Monoclinic Si2AsN3 from first principles

This crystal was built from SiN2 (Pa-3) by replacing 25% of the N by As in an ordered pattern.

Method
r2SCAN: meta-GGA DFT (our DFT code), gave the structure
G0W0@r2SCAN: many-body GW (VASP), at the r2SCAN geometry
PBEsol: plane-wave DFT (our DFT code), relaxed for itself
HSE06: hybrid DFT (our DFT code), at the r2SCAN geometry

Computing times, on virtual CPUs of a shared AMD EPYC server
Method | k-points | One run
r2SCAN (our DFT code) | 8×8×8 | 2.1 min on 2 CPUs
r2SCAN (GPAW) | 8×8×8 | not given
PBEsol (our DFT code) | 8×8×8 | 2.3 min on 1 CPU
SCAN (VASP) | 8×8×8 | not given
HSE06 (our DFT code) | 4×4×4 | 2 min on 1 CPU
G0W0@r2SCAN (VASP) | 4×4×4 | not given
evGW0@PBEsol (VASP) | 2×2×2 | not given
G0W0+BSE (VASP) | 6×6×6 | not given
One run is the wall time to compute the 12-atom cell from scratch, at fixed geometry with those k-points, plus any analysis of its bands, orbitals and charges, which differs between methods. The time of a method with +BSE in its name includes its semilocal bands and screening, but not the run whose gap it borrows.

The cell's proportions changed by 34% as it relaxed. The G0W0@r2SCAN gap is rough, as its basis and k-mesh aren't fully converged.

Structure
The crystal is monoclinic, P21 (No. 4), with a = 4.346 Å, b = 5.903 Å, c = 5.464 Å, β = 91.2°. Its sites are N 2a (0.356, 0.529, 0.369), 2a (0.581, 0.386, 0.245), 2a (0.129, 0.064, 0.370); As 2a (0.118, 0.398, 0.867); Si 2a (0.045, 0.019, 0.698), 2a (0.516, 0.105, 0.336). Si has 3 N at 1.71 to 1.86 Å.

Properties
Band gap (eV): r2SCAN gives 2.28, G0W0@r2SCAN gives 2.95, PBEsol gives 1.74, HSE06 gives 3.00
Formation energy (eV/atom): r2SCAN gives −0.139, PBEsol gives −0.194
Volume per atom (Å³): r2SCAN gives 11.68, PBEsol gives 11.48
Harmonic-mean hole mass (m_e): r2SCAN gives 0.79, PBEsol gives 0.77

In r2SCAN the gap is indirect; the valence edge is mainly N p and As p. The self-consistent evGW0@PBEsol in the program VASP gives a band gap of 2.73 eV. Excitons were added by the Bethe-Salpeter equation (G0W0+BSE, in VASP), on r2SCAN bands moved rigidly to the gap of G0W0@r2SCAN. The equation's k-mesh and limited bands can put its refractive index 5% off, or 10% near the absorption edge. Too narrow a borrowed gap puts the excitons too low by as much, and an index too high. In G0W0+BSE, the mean refractive index at 589 nm is 2.91. The cohesive energies that follow leave out zero-point motion and spin-orbit coupling. Auxiliary-field quantum Monte Carlo (AFQMC, in our DFT code with VASP) gives a cohesive energy of 4.65 ± 0.07 eV/atom at the r2SCAN geometry, while PBEsol gives 5.11, r2SCAN gives 4.56, Hartree-Fock gives 2.18 and the RPA on Hartree-Fock's orbitals gives 4.10.